Relaxed structures: LiRhGa2

In LiRhGa2, one Rh atom in 8 was replaced by Fe, Pd or Ir. All runs used one cell of 32 atoms, in which the atoms and the lattice relaxed.

LiRhGa2 (Fm-3m), relaxed in PBEsol (GPAW):
{"group": "Fm-3m", "cell": {"a": 6.009}, "sites": [["Ga", "8c", 0.25, 0.25, 0.25], ["Li", "4a", 0, 0, 0], ["Rh", "4b", 0, 0, 0.5]]}

LiRhGa2 (Fm-3m), relaxed in LDA (our DFT code):
{"group": "Fm-3m", "cell": {"a": 5.925}, "sites": [["Ga", "8c", 0.25, 0.25, 0.25], ["Li", "4a", 0, 0, 0], ["Rh", "4b", 0, 0, 0.5]]}

LiRhGa2 (Fm-3m), relaxed in r2SCAN+rVV10 (our DFT code):
{"group": "Fm-3m", "cell": {"a": 5.987}, "sites": [["Ga", "8c", 0.25, 0.25, 0.25], ["Li", "4a", 0, 0, 0], ["Rh", "4b", 0, 0, 0.5]]}

LiRhGa2 (Fm-3m), relaxed in HSE06 (our DFT code):
{"group": "Fm-3m", "cell": {"a": 6.005}, "sites": [["Ga", "8c", 0.25, 0.25, 0.25], ["Li", "4a", 0, 0, 0], ["Rh", "4b", 0, 0, 0.5]]}

LiRhGa2 (Fm-3m), relaxed in HISS (our DFT code):
{"group": "Fm-3m", "cell": {"a": 5.978}, "sites": [["Ga", "8c", 0.25, 0.25, 0.25], ["Li", "4a", 0, 0, 0], ["Rh", "4b", 0, 0, 0.5]]}

Fe substituting for Rh in LiRhGa2 (Fm-3m), 1 in 8, spin-polarized, relaxed in r2SCAN (our DFT code):
{"group": "Fm-3m", "cell": {"a": 11.998}, "sites": [["Fe", "4b", 0, 0, 0.5], ["Ga", "32f", 0.1229, 0.1229, 0.3771], ["Ga", "32f", 0.1253, 0.1253, 0.1253], ["Li", "8c", 0.25, 0.25, 0.25], ["Li", "24e", 0, 0, 0.2478], ["Rh", "4a", 0, 0, 0], ["Rh", "24d", 0, 0.25, 0.25]]}

Fe substituting for Rh in LiRhGa2 (Fm-3m), 1 in 8, spin-polarized, relaxed in PBEsol (GPAW):
{"group": "Fm-3m", "cell": {"a": 11.985}, "sites": [["Fe", "4b", 0, 0, 0.5], ["Ga", "32f", 0.1221, 0.1221, 0.3779], ["Ga", "32f", 0.1253, 0.1253, 0.1253], ["Li", "8c", 0.25, 0.25, 0.25], ["Li", "24e", 0, 0, 0.2483], ["Rh", "4a", 0, 0, 0], ["Rh", "24d", 0, 0.25, 0.25]]}

Fe substituting for Rh in LiRhGa2 (Fm-3m), 1 in 8, spin-polarized, relaxed in LDA (our DFT code):
{"group": "Fm-3m", "cell": {"a": 11.804}, "sites": [["Fe", "4b", 0, 0, 0.5], ["Ga", "32f", 0.1213, 0.1213, 0.3787], ["Ga", "32f", 0.1253, 0.1253, 0.1253], ["Li", "8c", 0.25, 0.25, 0.25], ["Li", "24e", 0, 0, 0.2482], ["Rh", "4a", 0, 0, 0], ["Rh", "24d", 0, 0.25, 0.25]]}

Fe substituting for Rh in LiRhGa2 (Fm-3m), 1 in 8, spin-polarized, relaxed in r2SCAN+rVV10 (our DFT code):
{"group": "Fm-3m", "cell": {"a": 11.956}, "sites": [["Fe", "4b", 0, 0, 0.5], ["Ga", "32f", 0.1228, 0.1228, 0.3772], ["Ga", "32f", 0.1253, 0.1253, 0.1253], ["Li", "8c", 0.25, 0.25, 0.25], ["Li", "24e", 0, 0, 0.2478], ["Rh", "4a", 0, 0, 0], ["Rh", "24d", 0, 0.25, 0.25]]}

Fe substituting for Rh in LiRhGa2 (Fm-3m), 1 in 8, spin-polarized, relaxed in HSE06 (our DFT code):
{"group": "Fm-3m", "cell": {"a": 12.015}, "sites": [["Fe", "4b", 0, 0, 0.5], ["Ga", "32f", 0.1245, 0.1245, 0.3755], ["Ga", "32f", 0.1254, 0.1254, 0.1254], ["Li", "8c", 0.25, 0.25, 0.25], ["Li", "24e", 0, 0, 0.2476], ["Rh", "4a", 0, 0, 0], ["Rh", "24d", 0, 0.25, 0.25]]}

Fe substituting for Rh in LiRhGa2 (Fm-3m), 1 in 8, spin-polarized, relaxed in HISS (our DFT code):
{"group": "Fm-3m", "cell": {"a": 11.961}, "sites": [["Fe", "4b", 0, 0, 0.5], ["Ga", "32f", 0.1246, 0.1246, 0.3754], ["Ga", "32f", 0.1253, 0.1253, 0.1253], ["Li", "8c", 0.25, 0.25, 0.25], ["Li", "24e", 0, 0, 0.2475], ["Rh", "4a", 0, 0, 0], ["Rh", "24d", 0, 0.25, 0.25]]}

Pd substituting for Rh in LiRhGa2 (Fm-3m), 1 in 8, relaxed in r2SCAN (our DFT code):
{"group": "Fm-3m", "cell": {"a": 12.035}, "sites": [["Ga", "32f", 0.125, 0.125, 0.125], ["Ga", "32f", 0.1265, 0.1265, 0.3735], ["Li", "8c", 0.25, 0.25, 0.25], ["Li", "24e", 0, 0, 0.25], ["Pd", "4b", 0, 0, 0.5], ["Rh", "4a", 0, 0, 0], ["Rh", "24d", 0, 0.25, 0.25]]}

Pd substituting for Rh in LiRhGa2 (Fm-3m), 1 in 8, relaxed in PBEsol (GPAW):
{"group": "Fm-3m", "cell": {"a": 12.042}, "sites": [["Ga", "32f", 0.125, 0.125, 0.125], ["Ga", "32f", 0.1263, 0.1263, 0.3737], ["Li", "8c", 0.25, 0.25, 0.25], ["Li", "24e", 0, 0, 0.25], ["Pd", "4b", 0, 0, 0.5], ["Rh", "4a", 0, 0, 0], ["Rh", "24d", 0, 0.25, 0.25]]}

Pd substituting for Rh in LiRhGa2 (Fm-3m), 1 in 8, relaxed in LDA (our DFT code):
{"group": "Fm-3m", "cell": {"a": 11.873}, "sites": [["Ga", "32f", 0.1251, 0.1251, 0.1251], ["Ga", "32f", 0.1263, 0.1263, 0.3737], ["Li", "8c", 0.25, 0.25, 0.25], ["Li", "24e", 0, 0, 0.2499], ["Pd", "4b", 0, 0, 0.5], ["Rh", "4a", 0, 0, 0], ["Rh", "24d", 0, 0.25, 0.25]]}

Pd substituting for Rh in LiRhGa2 (Fm-3m), 1 in 8, relaxed in r2SCAN+rVV10 (our DFT code):
{"group": "Fm-3m", "cell": {"a": 11.994}, "sites": [["Ga", "32f", 0.125, 0.125, 0.125], ["Ga", "32f", 0.1264, 0.1264, 0.3736], ["Li", "8c", 0.25, 0.25, 0.25], ["Li", "24e", 0, 0, 0.25], ["Pd", "4b", 0, 0, 0.5], ["Rh", "4a", 0, 0, 0], ["Rh", "24d", 0, 0.25, 0.25]]}

Pd substituting for Rh in LiRhGa2 (Fm-3m), 1 in 8, relaxed in HSE06 (our DFT code):
{"group": "Fm-3m", "cell": {"a": 12.032}, "sites": [["Ga", "32f", 0.125, 0.125, 0.125], ["Ga", "32f", 0.1267, 0.1267, 0.3733], ["Li", "8c", 0.25, 0.25, 0.25], ["Li", "24e", 0, 0, 0.25], ["Pd", "4b", 0, 0, 0.5], ["Rh", "4a", 0, 0, 0], ["Rh", "24d", 0, 0.25, 0.25]]}

Pd substituting for Rh in LiRhGa2 (Fm-3m), 1 in 8, relaxed in HISS (our DFT code):
{"group": "Fm-3m", "cell": {"a": 11.98}, "sites": [["Ga", "32f", 0.125, 0.125, 0.125], ["Ga", "32f", 0.1268, 0.1268, 0.3732], ["Li", "8c", 0.25, 0.25, 0.25], ["Li", "24e", 0, 0, 0.25], ["Pd", "4b", 0, 0, 0.5], ["Rh", "4a", 0, 0, 0], ["Rh", "24d", 0, 0.25, 0.25]]}

Ir substituting for Rh in LiRhGa2 (Fm-3m), 1 in 8, relaxed in r2SCAN (our DFT code):
{"group": "Fm-3m", "cell": {"a": 12.018}, "sites": [["Ga", "32f", 0.1248, 0.1248, 0.1248], ["Ga", "32f", 0.1255, 0.1255, 0.3745], ["Ir", "4b", 0, 0, 0.5], ["Li", "8c", 0.25, 0.25, 0.25], ["Li", "24e", 0, 0, 0.2507], ["Rh", "4a", 0, 0, 0], ["Rh", "24d", 0, 0.25, 0.25]]}

Ir substituting for Rh in LiRhGa2 (Fm-3m), 1 in 8, relaxed in PBEsol (GPAW):
{"group": "Fm-3m", "cell": {"a": 12.025}, "sites": [["Ga", "32f", 0.1248, 0.1248, 0.1248], ["Ga", "32f", 0.1255, 0.1255, 0.3745], ["Ir", "4b", 0, 0, 0.5], ["Li", "8c", 0.25, 0.25, 0.25], ["Li", "24e", 0, 0, 0.2508], ["Rh", "4a", 0, 0, 0], ["Rh", "24d", 0, 0.25, 0.25]]}

Ir substituting for Rh in LiRhGa2 (Fm-3m), 1 in 8, relaxed in LDA (our DFT code):
{"group": "Fm-3m", "cell": {"a": 11.859}, "sites": [["Ga", "32f", 0.1248, 0.1248, 0.1248], ["Ga", "32f", 0.1257, 0.1257, 0.3744], ["Ir", "4b", 0, 0, 0.5], ["Li", "8c", 0.25, 0.25, 0.25], ["Li", "24e", 0, 0, 0.2508], ["Rh", "4a", 0, 0, 0], ["Rh", "24d", 0, 0.25, 0.25]]}

Ir substituting for Rh in LiRhGa2 (Fm-3m), 1 in 8, relaxed in r2SCAN+rVV10 (our DFT code):
{"group": "Fm-3m", "cell": {"a": 11.979}, "sites": [["Ga", "32f", 0.1248, 0.1248, 0.1248], ["Ga", "32f", 0.1255, 0.1255, 0.3745], ["Ir", "4b", 0, 0, 0.5], ["Li", "8c", 0.25, 0.25, 0.25], ["Li", "24e", 0, 0, 0.2507], ["Rh", "4a", 0, 0, 0], ["Rh", "24d", 0, 0.25, 0.25]]}

Ir substituting for Rh in LiRhGa2 (Fm-3m), 1 in 8, relaxed in HSE06 (our DFT code):
{"group": "Fm-3m", "cell": {"a": 12.015}, "sites": [["Ga", "32f", 0.1247, 0.1247, 0.1247], ["Ga", "32f", 0.1255, 0.1255, 0.3745], ["Ir", "4b", 0, 0, 0.5], ["Li", "8c", 0.25, 0.25, 0.25], ["Li", "24e", 0, 0, 0.2509], ["Rh", "4a", 0, 0, 0], ["Rh", "24d", 0, 0.25, 0.25]]}

Ir substituting for Rh in LiRhGa2 (Fm-3m), 1 in 8, relaxed in HISS (our DFT code):
{"group": "Fm-3m", "cell": {"a": 11.962}, "sites": [["Ga", "32f", 0.1247, 0.1247, 0.1247], ["Ga", "32f", 0.1254, 0.1254, 0.3746], ["Ir", "4b", 0, 0, 0.5], ["Li", "8c", 0.25, 0.25, 0.25], ["Li", "24e", 0, 0, 0.2509], ["Rh", "4a", 0, 0, 0], ["Rh", "24d", 0, 0.25, 0.25]]}
